Relaxed structures: CdSiAs2

In CdSiAs2, one Cd atom in 10 was replaced by Se, Nb or Pd. All runs used one cell of 40 atoms, in which the atoms and the lattice relaxed.

Se substituting for Cd in CdSiAs2 (I-42d), 1 in 10, relaxed in HSE06:
40
Lattice="-8.9142 2.9965 -5.4495 2.96 9.0434 -5.4006 8.8566 -2.969 -5.338" pbc="T T T"
Si -0.096 8.987 -13.563
Cd 2.895 6.029 -13.482
As 1.397 7.774 -12.157
As -1.567 10.235 -12.204
As 4.359 4.281 -12.071
Cd -0.207 6.078 -10.922
Si 2.966 9.013 -10.864
Cd 5.921 6.027 -10.77
Si -3.049 9.014 -10.849
Si 2.874 2.973 -10.744
Cd -0.126 0.152 -10.571
As 4.177 1.436 -9.488
As 1.753 4.812 -9.523
As -1.795 7.584 -9.454
As -4.249 10.507 -9.496
As 7.556 4.46 -9.39
As 4.233 7.591 -9.448
As -1.803 1.612 -9.181
Si -3.086 6.056 -8.223
Si 2.994 -0.111 -8.087
Cd 5.838 2.928 -8.069
Cd 0.081 8.995 -8.139
Si 3.044 6.14 -8.029
Se 0.343 3.671 -7.919
As 1.44 1.147 -6.906
As -1.481 4.893 -6.859
As -7.489 4.734 -6.759
As 4.485 -1.324 -6.716
As 7.327 1.209 -6.69
As 4.402 4.728 -6.73
As 1.539 7.349 -6.675
Cd -2.906 2.915 -5.592
Cd 2.811 2.922 -5.511
Si 0.038 6.048 -5.399
Si 5.904 -0.08 -5.29
As -1.219 1.495 -4.12
As 4.622 1.53 -4.098
As 1.238 4.492 -4.065
Si -0.013 2.997 -2.719
Cd 2.977 0.043 -2.65

Se substituting for Cd in CdSiAs2 (I-42d), 1 in 10, relaxed in PBEsol:
40
Lattice="-8.8692 2.9657 -5.4266 2.9511 8.9522 -5.387 8.8252 -2.9485 -5.343" pbc="T T T"
Si -0.088 8.885 -13.541
Cd 2.887 5.973 -13.449
As -1.553 10.148 -12.184
As 4.344 4.255 -12.063
As 1.384 7.663 -12.12
Cd -0.197 5.989 -10.86
Cd 5.893 5.955 -10.759
Si -3.026 8.924 -10.821
Si 2.942 8.927 -10.85
Si 2.88 2.93 -10.738
Cd -0.141 0.149 -10.546
As 4.2 1.408 -9.487
As 1.769 4.743 -9.519
As -4.253 10.406 -9.472
As 7.511 4.401 -9.398
As -1.758 7.51 -9.42
As 4.251 7.529 -9.445
As -1.752 1.619 -9.12
Si -3.07 5.993 -8.192
Si 3.001 -0.121 -8.097
Cd 5.829 2.888 -8.067
Cd 0.093 8.899 -8.119
Si 3.048 6.081 -8.025
Se 0.404 3.551 -7.877
As 1.476 1.156 -6.875
As -1.495 4.801 -6.843
As 4.475 -1.342 -6.708
As 7.3 1.204 -6.685
As -7.456 4.651 -6.729
As 4.401 4.655 -6.732
As 1.542 7.286 -6.658
Cd -2.896 2.889 -5.587
Cd 2.813 2.932 -5.485
Si 0.026 5.97 -5.407
Si 5.887 -0.087 -5.278
As -1.236 1.486 -4.112
As 4.586 1.521 -4.109
As 1.248 4.457 -4.046
Cd 2.973 0.057 -2.654
Si -0.009 2.966 -2.708

Se substituting for Cd in CdSiAs2 (I-42d), 1 in 10, relaxed in r2SCAN:
40
Lattice="-8.9254 2.9893 -5.4321 2.9686 9.034 -5.3847 8.8725 -2.9692 -5.333" pbc="T T T"
Si -0.097 8.972 -13.529
Cd 2.903 6.023 -13.447
As -1.565 10.225 -12.17
As 4.372 4.275 -12.052
As 1.401 7.76 -12.125
Cd -0.196 6.059 -10.883
Cd 5.931 6.017 -10.751
Si -3.047 9 -10.818
Si 2.967 9.008 -10.841
Si 2.89 2.963 -10.731
Cd -0.13 0.142 -10.555
As 4.192 1.431 -9.472
As 1.773 4.791 -9.508
As -4.256 10.494 -9.471
As 7.567 4.451 -9.374
As -1.789 7.569 -9.427
As 4.246 7.586 -9.432
As -1.807 1.598 -9.166
Si -3.082 6.042 -8.194
Si 3 -0.114 -8.082
Cd 5.852 2.92 -8.051
Cd 0.083 8.984 -8.12
Si 3.054 6.133 -8.015
Se 0.371 3.627 -7.898
As 1.473 1.147 -6.866
As -1.486 4.87 -6.837
As 4.491 -1.327 -6.709
As 7.344 1.206 -6.675
As -7.497 4.72 -6.737
As 4.417 4.724 -6.719
As 1.542 7.337 -6.66
Cd -2.913 2.914 -5.578
Cd 2.83 2.941 -5.482
Si 0.033 6.039 -5.387
Si 5.912 -0.081 -5.283
As -1.223 1.497 -4.11
As 4.632 1.529 -4.088
As 1.239 4.494 -4.046
Si -0.011 2.994 -2.709
Cd 2.981 0.044 -2.649

Nb substituting for Cd in CdSiAs2 (I-42d), 1 in 10, spin-polarized, relaxed in HSE06:
{"group": "I-4", "cell": {"a": 13.193, "c": 10.995}, "sites": [["As", "8g", 0.0336, 0.3589, 0.876], ["As", "8g", 0.0385, 0.8387, 0.1203], ["As", "8g", 0.0577, 0.8653, 0.6234], ["As", "8g", 0.0672, 0.342, 0.3742], ["As", "8g", 0.2346, 0.7566, 0.8719], ["Cd", "2c", 0, 0.5, 0.25], ["Cd", "8g", 0.0979, 0.1989, 0.7536], ["Cd", "8g", 0.1, 0.6995, 0.4979], ["Nb", "2a", 0, 0, 0], ["Si", "2b", 0, 0, 0.5], ["Si", "2d", 0, 0.5, 0.75], ["Si", "8g", 0.1007, 0.7004, 0.9988], ["Si", "8g", 0.101, 0.199, 0.2513]]}

Nb substituting for Cd in CdSiAs2 (I-42d), 1 in 10, spin-polarized, relaxed in PBEsol:
{"group": "I-4", "cell": {"a": 13.09, "c": 11.029}, "sites": [["As", "8g", 0.0353, 0.3583, 0.8759], ["As", "8g", 0.0377, 0.8406, 0.1185], ["As", "8g", 0.057, 0.8635, 0.6228], ["As", "8g", 0.0661, 0.3431, 0.3745], ["As", "8g", 0.2369, 0.7552, 0.8702], ["Cd", "2c", 0, 0.5, 0.25], ["Cd", "8g", 0.0969, 0.1975, 0.7552], ["Cd", "8g", 0.1001, 0.6992, 0.4971], ["Nb", "2a", 0, 0, 0], ["Si", "2b", 0, 0, 0.5], ["Si", "2d", 0, 0.5, 0.75], ["Si", "8g", 0.1012, 0.7004, 0.9972], ["Si", "8g", 0.1014, 0.1992, 0.2523]]}

Nb substituting for Cd in CdSiAs2 (I-42d), 1 in 10, spin-polarized, relaxed in r2SCAN:
{"group": "I-4", "cell": {"a": 13.189, "c": 10.995}, "sites": [["As", "8g", 0.0339, 0.359, 0.8761], ["As", "8g", 0.0385, 0.8396, 0.1203], ["As", "8g", 0.0576, 0.8649, 0.623], ["As", "8g", 0.0673, 0.3421, 0.3741], ["As", "8g", 0.2348, 0.7566, 0.8716], ["Cd", "2c", 0, 0.5, 0.25], ["Cd", "8g", 0.0978, 0.199, 0.7535], ["Cd", "8g", 0.1, 0.6993, 0.4973], ["Nb", "2a", 0, 0, 0], ["Si", "2b", 0, 0, 0.5], ["Si", "2d", 0, 0.5, 0.75], ["Si", "8g", 0.1007, 0.7005, 0.9985], ["Si", "8g", 0.1012, 0.1988, 0.2517]]}

Pd substituting for Cd in CdSiAs2 (I-42d), 1 in 10, relaxed in HSE06:
{"group": "I-4", "cell": {"a": 13.252, "c": 10.778}, "sites": [["As", "8g", 0.0325, 0.3594, 0.1237], ["As", "8g", 0.0401, 0.838, 0.8964], ["As", "8g", 0.0583, 0.8673, 0.372], ["As", "8g", 0.0639, 0.339, 0.6295], ["As", "8g", 0.2365, 0.7536, 0.1294], ["Cd", "2d", 0, 0.5, 0.75], ["Cd", "8g", 0.0973, 0.194, 0.2393], ["Cd", "8g", 0.1008, 0.7013, 0.4985], ["Pd", "2a", 0, 0, 0], ["Si", "2b", 0, 0, 0.5], ["Si", "2c", 0, 0.5, 0.25], ["Si", "8g", 0.0989, 0.1978, 0.7584], ["Si", "8g", 0.104, 0.6956, 0.0017]]}

Pd substituting for Cd in CdSiAs2 (I-42d), 1 in 10, relaxed in PBEsol:
{"group": "I-4", "cell": {"a": 13.157, "c": 10.791}, "sites": [["As", "8g", 0.0339, 0.3582, 0.8761], ["As", "8g", 0.0409, 0.84, 0.1041], ["As", "8g", 0.0579, 0.866, 0.6278], ["As", "8g", 0.062, 0.3397, 0.3709], ["As", "8g", 0.2379, 0.7531, 0.8704], ["Cd", "2c", 0, 0.5, 0.25], ["Cd", "8g", 0.0973, 0.1938, 0.7599], ["Cd", "8g", 0.1012, 0.7012, 0.5018], ["Pd", "2a", 0, 0, 0], ["Si", "2b", 0, 0, 0.5], ["Si", "2d", 0, 0.5, 0.75], ["Si", "8g", 0.0984, 0.198, 0.2419], ["Si", "8g", 0.1041, 0.6957, 0.9987]]}

Pd substituting for Cd in CdSiAs2 (I-42d), 1 in 10, relaxed in r2SCAN:
{"group": "I-4", "cell": {"a": 13.25, "c": 10.772}, "sites": [["As", "8g", 0.0327, 0.3591, 0.1239], ["As", "8g", 0.0402, 0.8385, 0.8954], ["As", "8g", 0.0582, 0.8671, 0.3723], ["As", "8g", 0.0637, 0.3392, 0.6292], ["As", "8g", 0.2365, 0.7538, 0.1292], ["Cd", "2d", 0, 0.5, 0.75], ["Cd", "8g", 0.0974, 0.1941, 0.24], ["Cd", "8g", 0.1008, 0.7012, 0.4984], ["Pd", "2a", 0, 0, 0], ["Si", "2b", 0, 0, 0.5], ["Si", "2c", 0, 0.5, 0.25], ["Si", "8g", 0.0989, 0.198, 0.7578], ["Si", "8g", 0.1038, 0.6959, 0.0015]]}
